Computed properties of TlCdInI3Br3 (P1)

This crystal was modelled from TlCdInBr6 (P312) by replacing 50% of the Br by I in an ordered pattern.

Structure relaxed by HSE06 in our DFT code. Relaxed separately: r2SCAN (our DFT code) and the machine-learned potential MACE-MPA-0.

Computing times, on virtual CPUs of a shared AMD EPYC server
Method | k-points | One run
HSE06 (our DFT code) | 3×3×3 | 80 s on 2 CPUs
r2SCAN (our DFT code) | 4×4×3 | 1.9 min on 1 CPU
r2SCAN+rVV10 (VASP) | 4×4×3 | not given
DD-r2SCANH (VASP) | 2×2×2 | not given
MACE-MPA-0 | n/a | under 1 s on 1 CPU
One run is the wall time to compute the 9-atom cell from scratch, at fixed geometry with those k-points, plus any analysis of its bands, orbitals and charges, which differs between methods. One run of DD-r2SCANH (VASP) leaves out the run for its permittivity. Semilocal runs correct the energies, forces and stresses of HSE06 (our DFT code) for a coarse k-mesh, and a single run's time leaves them out.

Spin-orbit coupling is left out of the properties listed below, though the crystal holds I and Tl. The formation energy's elemental references include the Br2 molecule and the I2 molecule.

The crystal is triclinic (P1). Its primitive cell in POSCAR format:
TlCdInI3Br3
1.0
7.353 -0.0173 0.0086
-3.6914 6.3924 -0.0027
0.0094 0.0026 7.5595
Br I Cd In Tl
3 3 1 1 1
Direct
0.357 0.011 0.6897
0.9836 0.6184 0.2943
0.3795 0.376 0.2923
0.9854 0.3474 0.7216
0.6408 0.6404 0.7255
0.6211 0.0061 0.2568
0.3263 0.6682 0.4988
0.6579 0.3329 0.4971
0.0483 0.9996 0.0239

Property | HSE06 | r2SCAN | MACE-MPA-0
Band gap (eV) | 2.87 | 2.24 | n/a
Formation energy (eV/atom) | −0.886 | −0.986 | −0.877
Volume per atom (Å³) | 39.43 | 38.39 | 40.48
Bulk modulus (GPa) | n/a | n/a | 14
Harmonic-mean electron mass (m_e) | n/a | 0.779 | n/a

Local-orbital LDA in the program SIESTA disagrees on the volume per atom, giving 32.59 Å³. The hybrid DD-r2SCANH in the program VASP disagrees on the band gap, giving 3.80 eV.

At 0 K, HSE06 finds no imaginary vibration at the zone centre, though PBEsol in our DFT code finds a vibration that is very soft or unstable.